Relaxed structures: CoNiSi4

A uniaxial stress strained CoNiSi4 along [0001]. Positive strain is tensile. Indices refer to the conventional cell of the ordered crystal (R-3m). On the cubic axes of the simpler crystal in which Co and Ni aren't told apart, [0001] is of the type <111>. The atoms and the rest of the lattice relaxed, so that the only stress is the imposed one.

CoNiSi4 (R-3m), -1.5% uniaxial strain along [0001], relaxed in PBEsol (VASP):
{"group": "R-3m", "cell": {"a": 3.783, "c": 18.228}, "sites": [["Co", "3a", 0, 0, 0], ["Ni", "3b", 0, 0, 0.5], ["Si", "6c", 0, 0, 0.1238], ["Si", "6c", 0, 0, 0.3725]]}

CoNiSi4 (R-3m), -1.5% uniaxial strain along [0001], relaxed in LDA (CP2K):
{"group": "R-3m", "cell": {"a": 3.751, "c": 18.073}, "sites": [["Co", "3a", 0, 0, 0], ["Ni", "3b", 0, 0, 0.5], ["Si", "6c", 0, 0, 0.1238], ["Si", "6c", 0, 0, 0.3725]]}

CoNiSi4 (R-3m), -0.75% uniaxial strain along [0001], relaxed in PBEsol (VASP):
{"group": "R-3m", "cell": {"a": 3.776, "c": 18.367}, "sites": [["Co", "3a", 0, 0, 0], ["Ni", "3b", 0, 0, 0.5], ["Si", "6c", 0, 0, 0.1234], ["Si", "6c", 0, 0, 0.3729]]}

CoNiSi4 (R-3m), -0.75% uniaxial strain along [0001], relaxed in LDA (CP2K):
{"group": "R-3m", "cell": {"a": 3.744, "c": 18.211}, "sites": [["Co", "3a", 0, 0, 0], ["Ni", "3b", 0, 0, 0.5], ["Si", "6c", 0, 0, 0.1234], ["Si", "6c", 0, 0, 0.3729]]}

CoNiSi4 (R-3m), +0.75% uniaxial strain along [0001], relaxed in PBEsol (VASP):
{"group": "R-3m", "cell": {"a": 3.762, "c": 18.645}, "sites": [["Co", "3a", 0, 0, 0], ["Ni", "3b", 0, 0, 0.5], ["Si", "6c", 0, 0, 0.1226], ["Si", "6c", 0, 0, 0.3735]]}

CoNiSi4 (R-3m), +0.75% uniaxial strain along [0001], relaxed in LDA (CP2K):
{"group": "R-3m", "cell": {"a": 3.73, "c": 18.486}, "sites": [["Co", "3a", 0, 0, 0], ["Ni", "3b", 0, 0, 0.5], ["Si", "6c", 0, 0, 0.1227], ["Si", "6c", 0, 0, 0.3736]]}

CoNiSi4 (R-3m), +1.5% uniaxial strain along [0001], relaxed in PBEsol (VASP):
{"group": "R-3m", "cell": {"a": 3.756, "c": 18.783}, "sites": [["Co", "3a", 0, 0, 0], ["Ni", "3b", 0, 0, 0.5], ["Si", "6c", 0, 0, 0.1223], ["Si", "6c", 0, 0, 0.3738]]}

CoNiSi4 (R-3m), +1.5% uniaxial strain along [0001], relaxed in LDA (CP2K):
{"group": "R-3m", "cell": {"a": 3.724, "c": 18.624}, "sites": [["Co", "3a", 0, 0, 0], ["Ni", "3b", 0, 0, 0.5], ["Si", "6c", 0, 0, 0.1223], ["Si", "6c", 0, 0, 0.3739]]}

CoNiSi4 (R-3m), +1.5% uniaxial strain along [0001], other dimensions held, relaxed in PBEsol (VASP):
{"group": "R-3m", "cell": {"a": 3.769, "c": 18.783}, "sites": [["Co", "3a", 0, 0, 0], ["Ni", "3b", 0, 0, 0.5], ["Si", "6c", 0, 0, 0.1224], ["Si", "6c", 0, 0, 0.3737]]}

CoNiSi4 (R-3m), +1.5% uniaxial strain along [0001], other dimensions held, relaxed in LDA (CP2K):
{"group": "R-3m", "cell": {"a": 3.737, "c": 18.624}, "sites": [["Co", "3a", 0, 0, 0], ["Ni", "3b", 0, 0, 0.5], ["Si", "6c", 0, 0, 0.1225], ["Si", "6c", 0, 0, 0.3737]]}
